Relaxed structures: Co2NiCu

Films of Co2NiCu with (11-20) faces were cut to different thicknesses. Each has the bulk's composition, and bare surfaces. The in-plane lattice was held at the bulk's, and all atoms relaxed.

The (11-20) surface of Co2NiCu (P3m1), 3.7 Å film, spin-polarized, relaxed in PBEsol:
12
Lattice="8.0712 0 0 0 4.2688 0 0 0 15.4646" pbc="T T F"
Cu 1.01 0.718 6.516
Co 5.02 0.667 6.594
Co 3.101 3.584 6.609
Ni 7.005 3.587 6.593
Co 3.089 1.429 7.732
Ni 7.033 1.454 7.732
Cu 1.004 2.835 7.732
Co 5.027 2.784 7.732
Cu 1.01 0.718 8.948
Co 5.02 0.667 8.871
Co 3.101 3.584 8.856
Ni 7.005 3.587 8.872

The (11-20) surface of Co2NiCu (P3m1), 3.7 Å film, spin-polarized, relaxed in r2SCAN:
12
Lattice="8.143 0 0 0 4.2949 0 0 0 15.4646" pbc="T T F"
Cu 1.005 0.736 6.519
Co 5.096 0.642 6.562
Co 3.092 3.634 6.601
Ni 7.088 3.583 6.593
Co 3.143 1.465 7.732
Ni 7.082 1.454 7.732
Co 5.066 2.807 7.732
Cu 1.005 2.855 7.732
Co 5.096 0.642 8.903
Cu 1.005 0.736 8.945
Co 3.092 3.634 8.864
Ni 7.088 3.583 8.872

The (11-20) surface of Co2NiCu (P3m1), 4.9 Å film, spin-polarized, relaxed in PBEsol:
16
Lattice="8.0712 0 0 0 4.2688 0 0 0 16.6969" pbc="T T F"
Cu 0.998 0.713 6.528
Co 5.037 0.651 6.631
Co 3.097 3.608 6.645
Ni 7.008 3.583 6.603
Co 3.081 1.433 7.693
Ni 7.029 1.441 7.708
Cu 1.002 2.84 7.678
Co 5.033 2.806 7.696
Cu 1.002 0.706 9.019
Co 5.033 0.672 9.001
Co 3.081 3.568 9.004
Ni 7.029 3.576 8.989
Ni 7.008 1.448 10.094
Co 3.097 1.474 10.052
Co 5.037 2.785 10.066
Cu 0.998 2.847 10.168

The (11-20) surface of Co2NiCu (P3m1), 4.9 Å film, spin-polarized, relaxed in r2SCAN:
16
Lattice="8.143 0 0 0 4.2949 0 0 0 16.6969" pbc="T T F"
Cu 1.008 0.725 6.519
Co 5.079 0.66 6.608
Co 3.104 3.613 6.624
Ni 7.085 3.617 6.622
Co 3.121 1.424 7.684
Ni 7.088 1.459 7.688
Co 5.078 2.829 7.685
Cu 1.009 2.854 7.684
Cu 1.009 0.706 9.013
Co 5.078 0.681 9.012
Co 3.121 3.571 9.013
Ni 7.088 3.607 9.009
Co 3.104 1.466 10.073
Ni 7.085 1.469 10.075
Co 5.079 2.807 10.089
Cu 1.008 2.872 10.178

The (11-20) surface of Co2NiCu (P3m1), 6.2 Å film, spin-polarized, relaxed in PBEsol:
20
Lattice="8.0712 0 0 0 4.2688 0 0 0 17.9292" pbc="T T F"
Cu 1.002 0.71 6.515
Co 5.029 0.681 6.606
Co 3.104 3.594 6.621
Ni 7.001 3.58 6.614
Co 3.094 1.425 7.701
Ni 7.026 1.438 7.713
Cu 1.007 2.839 7.681
Co 5.022 2.814 7.71
Cu 1.013 0.719 8.965
Co 5.02 0.715 8.965
Co 3.096 3.541 8.965
Ni 7.016 3.555 8.965
Co 3.094 1.425 10.228
Ni 7.026 1.438 10.217
Cu 1.007 2.839 10.249
Co 5.022 2.814 10.219
Co 5.029 0.681 11.323
Co 3.104 3.594 11.308
Ni 7.001 3.58 11.315
Cu 1.002 0.71 11.415

The (11-20) surface of Co2NiCu (P3m1), 6.2 Å film, spin-polarized, relaxed in r2SCAN:
20
Lattice="8.143 0 0 0 4.2949 0 0 0 17.9292" pbc="T T F"
Cu 1.005 0.72 6.507
Co 5.091 0.687 6.586
Co 3.096 3.604 6.604
Ni 7.077 3.605 6.615
Co 3.129 1.426 7.701
Ni 7.086 1.457 7.702
Co 5.072 2.836 7.702
Cu 1.009 2.851 7.683
Cu 1.01 0.725 8.965
Co 5.082 0.708 8.965
Co 3.124 3.566 8.965
Ni 7.083 3.579 8.965
Co 3.129 1.426 10.228
Ni 7.086 1.457 10.227
Co 5.072 2.836 10.227
Cu 1.009 2.851 10.247
Co 5.091 0.687 11.343
Co 3.096 3.604 11.325
Ni 7.077 3.605 11.314
Cu 1.005 0.72 11.422

The (11-20) surface of Co2NiCu (P3m1), 7.4 Å film, spin-polarized, relaxed in PBEsol:
24
Lattice="8.0712 0 0 0 4.2688 0 0 0 19.1615" pbc="T T F"
Cu 0.994 0.709 6.516
Co 5.037 0.682 6.622
Co 3.103 3.593 6.632
Ni 7.001 3.588 6.608
Co 3.088 1.42 7.691
Ni 7.027 1.448 7.737
Cu 1.007 2.833 7.673
Co 5.025 2.813 7.701
Cu 1.013 0.713 8.968
Co 5.018 0.708 8.975
Co 3.098 3.549 8.971
Ni 7.017 3.557 8.961
Co 3.098 1.414 10.191
Ni 7.017 1.423 10.2
Cu 1.013 2.847 10.193
Co 5.018 2.842 10.186
Ni 7.027 3.583 11.425
Cu 1.007 0.699 11.489
Co 5.025 0.679 11.461
Co 3.088 3.555 11.47
Co 3.103 1.459 12.529
Co 5.037 2.816 12.539
Ni 7.001 1.453 12.553
Cu 0.994 2.843 12.645

The (11-20) surface of Co2NiCu (P3m1), 7.4 Å film, spin-polarized, relaxed in r2SCAN:
24
Lattice="8.143 0 0 0 4.2949 0 0 0 19.1615" pbc="T T F"
Cu 0.997 0.728 6.504
Co 5.085 0.674 6.594
Co 3.095 3.61 6.604
Ni 7.088 3.604 6.61
Co 3.126 1.425 7.681
Ni 7.081 1.46 7.72
Co 5.074 2.842 7.68
Cu 1.014 2.851 7.68
Cu 1.016 0.723 8.963
Co 5.068 0.711 8.981
Co 3.132 3.566 8.973
Ni 7.082 3.575 8.959
Co 3.132 1.419 10.188
Ni 7.082 1.428 10.203
Cu 1.016 2.871 10.198
Co 5.068 2.859 10.18
Ni 7.081 3.607 11.442
Cu 1.014 0.704 11.481
Co 5.074 0.694 11.482
Co 3.126 3.573 11.481
Co 3.095 1.462 12.558
Ni 7.088 1.456 12.552
Co 5.085 2.822 12.568
Cu 0.997 2.875 12.657
